Relaxed structures: Mg2PBr

Biaxial strain was applied to Mg2PBr in the (11-20) plane. Positive strain is tensile. Indices refer to the conventional cell of the ordered crystal (R3m). The atoms and the rest of the lattice relaxed, so that the only stress is the imposed one.

Mg2PBr (R3m), relaxed in PBEsol (GPAW):
{"group": "R3m", "cell": {"a": 4.255, "c": 20.629}, "sites": [["Br", "3a", 0, 0, 0.6241], ["Mg", "3a", 0, 0, 0.0168], ["Mg", "3a", 0, 0, 0.4769], ["P", "3a", 0, 0, 0.1321]]}

Mg2PBr (R3m), -1% biaxial strain in the (11-20) plane, relaxed in PBE (Quantum ESPRESSO):
{"group": "Cm", "cell": {"a": 7.346, "b": 4.313, "c": 7.481, "beta": 109.11}, "sites": [["Br", "2a", 0.3761, 0, 0.1226], ["Mg", "2a", 0.0218, 0.5, 0.5733], ["Mg", "2a", 0.483, 0.5, 0.9459], ["P", "2a", 0.3691, 0.5, 0.6081]]}

Mg2PBr (R3m), -2% biaxial strain in the (11-20) plane, relaxed in PBE (Quantum ESPRESSO):
{"group": "Cm", "cell": {"a": 7.271, "b": 4.345, "c": 7.405, "beta": 109.11}, "sites": [["Br", "2a", 0.3788, 0, 0.1247], ["Mg", "2a", 0.0185, 0.5, 0.5717], ["Mg", "2a", 0.4843, 0.5, 0.9472], ["P", "2a", 0.3684, 0.5, 0.6065]]}

Mg2PBr (R3m), -3% biaxial strain in the (11-20) plane, relaxed in PBE (Quantum ESPRESSO):
{"group": "Cm", "cell": {"a": 7.197, "b": 4.379, "c": 7.33, "beta": 109.11}, "sites": [["Br", "2a", 0.3817, 0, 0.1264], ["Mg", "2a", 0.0151, 0.5, 0.5704], ["Mg", "2a", 0.4856, 0.5, 0.9485], ["P", "2a", 0.3676, 0.5, 0.6047]]}

Mg2PBr (R3m), -3% biaxial strain in the (11-20) plane, relaxed in PBEsol (GPAW):
{"group": "Cm", "cell": {"a": 7.149, "b": 4.363, "c": 7.082, "beta": 109.66}, "sites": [["Br", "2a", 0.3838, 0, 0.1304], ["Mg", "2a", 0.0138, 0.5, 0.568], ["Mg", "2a", 0.4867, 0.5, 0.9533], ["P", "2a", 0.3658, 0.5, 0.5983]]}

Mg2PBr (R3m), -3% biaxial strain in the (11-20) plane, other dimensions held, relaxed in PBE (Quantum ESPRESSO):
{"group": "Cm", "cell": {"a": 7.197, "b": 4.284, "c": 7.33, "beta": 109.11}, "sites": [["Br", "2a", 0.3798, 0, 0.1285], ["Mg", "2a", 0.018, 0.5, 0.5684], ["Mg", "2a", 0.484, 0.5, 0.948], ["P", "2a", 0.3682, 0.5, 0.6052]]}
